Relaxed structures: Pb2CdSnSe4

In Pb2CdSnSe4, every Se atom was replaced by S or Te. Each began in the structure of Pb2CdSnSe4, and the atoms and the lattice relaxed within its symmetry.

Pb2CdSnSe4 (R3m), relaxed in r2SCAN (VASP):
{"group": "R3m", "cell": {"a": 4.26, "c": 41.603}, "sites": [["Cd", "3a", 0, 0, 0.0008], ["Pb", "3a", 0, 0, 0.2532], ["Pb", "3a", 0, 0, 0.4987], ["Se", "3a", 0, 0, 0.1215], ["Se", "3a", 0, 0, 0.3716], ["Se", "3a", 0, 0, 0.6315], ["Se", "3a", 0, 0, 0.8763], ["Sn", "3a", 0, 0, 0.7464]]}

Pb2CdSnS4 (R3m), relaxed in r2SCAN (VASP):
{"group": "R3m", "cell": {"a": 4.108, "c": 40.176}, "sites": [["Cd", "3a", 0, 0, 0.0008], ["Pb", "3a", 0, 0, 0.2534], ["Pb", "3a", 0, 0, 0.4985], ["S", "3a", 0, 0, 0.1213], ["S", "3a", 0, 0, 0.3714], ["S", "3a", 0, 0, 0.632], ["S", "3a", 0, 0, 0.8765], ["Sn", "3a", 0, 0, 0.7461]]}

Pb2CdSnS4 (R3m), held on the lattice of Pb2CdSnSe4, relaxed in HSE06 (VASP):
{"group": "R3m", "cell": {"a": 4.255, "c": 41.517}, "sites": [["Cd", "3a", 0, 0, 0.9943], ["Pb", "3a", 0, 0, 0.2491], ["Pb", "3a", 0, 0, 0.4943], ["S", "3a", 0, 0, 0.1259], ["S", "3a", 0, 0, 0.3763], ["S", "3a", 0, 0, 0.6369], ["S", "3a", 0, 0, 0.8807], ["Sn", "3a", 0, 0, 0.7426]]}

Pb2CdSnS4 (R3m), held on the lattice of Pb2CdSnSe4, relaxed in PBEsol (VASP):
{"group": "R3m", "cell": {"a": 4.218, "c": 40.981}, "sites": [["Cd", "3a", 0, 0, 0.9964], ["Pb", "3a", 0, 0, 0.2504], ["Pb", "3a", 0, 0, 0.4955], ["S", "3a", 0, 0, 0.1245], ["S", "3a", 0, 0, 0.3747], ["S", "3a", 0, 0, 0.6356], ["S", "3a", 0, 0, 0.8794], ["Sn", "3a", 0, 0, 0.7435]]}

Pb2CdSnS4 (R3m), held on the lattice of Pb2CdSnSe4, relaxed in r2SCAN (VASP):
{"group": "R3m", "cell": {"a": 4.26, "c": 41.584}, "sites": [["Cd", "3a", 0, 0, 0.0052], ["Pb", "3a", 0, 0, 0.5054], ["Pb", "3a", 0, 0, 0.7506], ["S", "3a", 0, 0, 0.1196], ["S", "3a", 0, 0, 0.3633], ["S", "3a", 0, 0, 0.6241], ["S", "3a", 0, 0, 0.8744], ["Sn", "3a", 0, 0, 0.2573]]}
